Relaxed structures: MnCo3PtNi3

In MnCo3PtNi3, one Pt atom in 4 was replaced by Fe, Ga or Pd. All runs used one cell of 32 atoms, in which the atoms and the lattice relaxed.

MnCo3PtNi3 (Pmm2), spin-polarized, relaxed in PBEsol:
{"group": "Pmm2", "cell": {"a": 3.522, "b": 3.57, "c": 7.153}, "sites": [["Co", "1b", 0, 0.5, 0.4957], ["Co", "1d", 0.5, 0.5, 0.2516], ["Co", "1d", 0.5, 0.5, 0.7469], ["Mn", "1a", 0, 0, 0.2491], ["Ni", "1b", 0, 0.5, 0.0066], ["Ni", "1c", 0.5, 0, 0.0062], ["Ni", "1c", 0.5, 0, 0.4956], ["Pt", "1a", 0, 0, 0.7484]]}

MnCo3PtNi3 (Pmm2), spin-polarized, relaxed in r2SCAN:
{"group": "Pmm2", "cell": {"a": 3.48, "b": 3.687, "c": 7.319}, "sites": [["Co", "1b", 0, 0.5, 0.5026], ["Co", "1d", 0.5, 0.5, 0.2515], ["Co", "1d", 0.5, 0.5, 0.7485], ["Mn", "1a", 0, 0, 0.2455], ["Ni", "1b", 0, 0.5, 0.0024], ["Ni", "1c", 0.5, 0, 0.0016], ["Ni", "1c", 0.5, 0, 0.4987], ["Pt", "1a", 0, 0, 0.7492]]}

Fe substituting for Pt in MnCo3PtNi3 (Pmm2), 1 in 4, spin-polarized, relaxed in PBEsol:
{"group": "Fmm2", "cell": {"a": 7.101, "b": 14.026, "c": 14.261}, "sites": [["Co", "8b", 0.25, 0.25, 0.2473], ["Co", "8d", 0.2478, 0, 0.2503], ["Co", "16e", 0.243, 0.1221, 0.3735], ["Co", "16e", 0.2495, 0.1247, 0.1258], ["Fe", "4a", 0, 0, 0.3743], ["Mn", "4a", 0, 0, 0.1256], ["Mn", "4a", 0, 0, 0.625], ["Mn", "8c", 0, 0.2498, 0.6242], ["Ni", "8b", 0.25, 0.25, 0.0032], ["Ni", "8c", 0, 0.1236, 0.5011], ["Ni", "8c", 0, 0.1241, 0.2493], ["Ni", "8c", 0, 0.1245, 0.0031], ["Ni", "8c", 0, 0.1252, 0.7478], ["Ni", "8d", 0.2466, 0, 0.5012], ["Pt", "4a", 0, 0, 0.8744], ["Pt", "8c", 0, 0.2489, 0.8742]]}

Fe substituting for Pt in MnCo3PtNi3 (Pmm2), 1 in 4, spin-polarized, relaxed in r2SCAN:
{"group": "Fmm2", "cell": {"a": 7.359, "b": 13.851, "c": 14.557}, "sites": [["Co", "8b", 0.25, 0.25, 0.2493], ["Co", "8d", 0.25, 0, 0.2478], ["Co", "16e", 0.2441, 0.1222, 0.6255], ["Co", "16e", 0.2496, 0.1248, 0.8744], ["Fe", "4a", 0, 0, 0.6249], ["Mn", "4a", 0, 0, 0.3761], ["Mn", "4a", 0, 0, 0.8756], ["Mn", "8c", 0, 0.2499, 0.8778], ["Ni", "8b", 0.25, 0.25, 0.4991], ["Ni", "8c", 0, 0.1231, 0.5011], ["Ni", "8c", 0, 0.1239, 0.7486], ["Ni", "8c", 0, 0.1243, 0.9994], ["Ni", "8c", 0, 0.1263, 0.2507], ["Ni", "8d", 0.2482, 0, 0.5002], ["Pt", "4a", 0, 0, 0.1262], ["Pt", "8c", 0, 0.2497, 0.1249]]}

Ga substituting for Pt in MnCo3PtNi3 (Pmm2), 1 in 4, spin-polarized, relaxed in PBEsol:
{"group": "Fmm2", "cell": {"a": 7.124, "b": 14.044, "c": 14.25}, "sites": [["Co", "8b", 0.25, 0.25, 0.2526], ["Co", "8d", 0.2493, 0, 0.2511], ["Co", "16e", 0.2469, 0.1237, 0.6267], ["Co", "16e", 0.2495, 0.1249, 0.8741], ["Ga", "4a", 0, 0, 0.6245], ["Mn", "4a", 0, 0, 0.3747], ["Mn", "4a", 0, 0, 0.8746], ["Mn", "8c", 0, 0.2499, 0.3758], ["Ni", "8b", 0.25, 0.25, 0.4968], ["Ni", "8c", 0, 0.1245, 0.498], ["Ni", "8c", 0, 0.1247, 0.7515], ["Ni", "8c", 0, 0.1247, 0.9969], ["Ni", "8c", 0, 0.1254, 0.2524], ["Ni", "8d", 0.2495, 0, 0.4974], ["Pt", "4a", 0, 0, 0.1257], ["Pt", "8c", 0, 0.2494, 0.1259]]}

Ga substituting for Pt in MnCo3PtNi3 (Pmm2), 1 in 4, spin-polarized, relaxed in r2SCAN:
{"group": "Fmm2", "cell": {"a": 7.418, "b": 13.733, "c": 14.625}, "sites": [["Co", "8b", 0.25, 0.25, 0.2489], ["Co", "8d", 0.2477, 0, 0.2496], ["Co", "16e", 0.248, 0.1236, 0.6251], ["Co", "16e", 0.2499, 0.1248, 0.8743], ["Ga", "4a", 0, 0, 0.6234], ["Mn", "4a", 0, 0, 0.3771], ["Mn", "4a", 0, 0, 0.8766], ["Mn", "8c", 0, 0.2498, 0.8774], ["Ni", "8b", 0.25, 0.25, 0.4987], ["Ni", "8c", 0, 0.1233, 0.7494], ["Ni", "8c", 0, 0.1241, 0.5004], ["Ni", "8c", 0, 0.1249, 0.9989], ["Ni", "8c", 0, 0.1259, 0.2516], ["Ni", "8d", 0.2494, 0, 0.9992], ["Pt", "4a", 0, 0, 0.1261], ["Pt", "8c", 0, 0.2497, 0.1252]]}

Pd substituting for Pt in MnCo3PtNi3 (Pmm2), 1 in 4, spin-polarized, relaxed in PBEsol:
{"group": "Fmm2", "cell": {"a": 7.146, "b": 14.073, "c": 14.285}, "sites": [["Co", "8b", 0.25, 0.25, 0.2521], ["Co", "8d", 0.2496, 0, 0.2522], ["Co", "16e", 0.2498, 0.1249, 0.1266], ["Co", "16e", 0.25, 0.1249, 0.8742], ["Mn", "4a", 0, 0, 0.3759], ["Mn", "4a", 0, 0, 0.8752], ["Mn", "8c", 0, 0.25, 0.8754], ["Ni", "8b", 0.25, 0.25, 0.4968], ["Ni", "8c", 0, 0.1249, 0.7523], ["Ni", "8c", 0, 0.125, 0.2523], ["Ni", "8c", 0, 0.125, 0.9969], ["Ni", "8c", 0, 0.1251, 0.4966], ["Ni", "8d", 0.2497, 0, 0.9966], ["Pd", "4a", 0, 0, 0.6256], ["Pt", "4a", 0, 0, 0.1258], ["Pt", "8c", 0, 0.2493, 0.6259]]}

Pd substituting for Pt in MnCo3PtNi3 (Pmm2), 1 in 4, spin-polarized, relaxed in r2SCAN:
{"group": "Fmm2", "cell": {"a": 7.386, "b": 13.865, "c": 14.653}, "sites": [["Co", "8b", 0.25, 0.25, 0.2486], ["Co", "8d", 0.2499, 0, 0.2486], ["Co", "16e", 0.2497, 0.1249, 0.1255], ["Co", "16e", 0.2499, 0.1251, 0.3743], ["Mn", "4a", 0, 0, 0.3786], ["Mn", "4a", 0, 0, 0.8775], ["Mn", "8c", 0, 0.25, 0.3769], ["Ni", "8b", 0.25, 0.25, 0.499], ["Ni", "8c", 0, 0.124, 0.7508], ["Ni", "8c", 0, 0.1243, 0.2508], ["Ni", "8c", 0, 0.1253, 0.4991], ["Ni", "8c", 0, 0.1255, 0.9992], ["Ni", "8d", 0.2492, 0, 0.9986], ["Pd", "4a", 0, 0, 0.6248], ["Pt", "4a", 0, 0, 0.1248], ["Pt", "8c", 0, 0.2492, 0.6259]]}
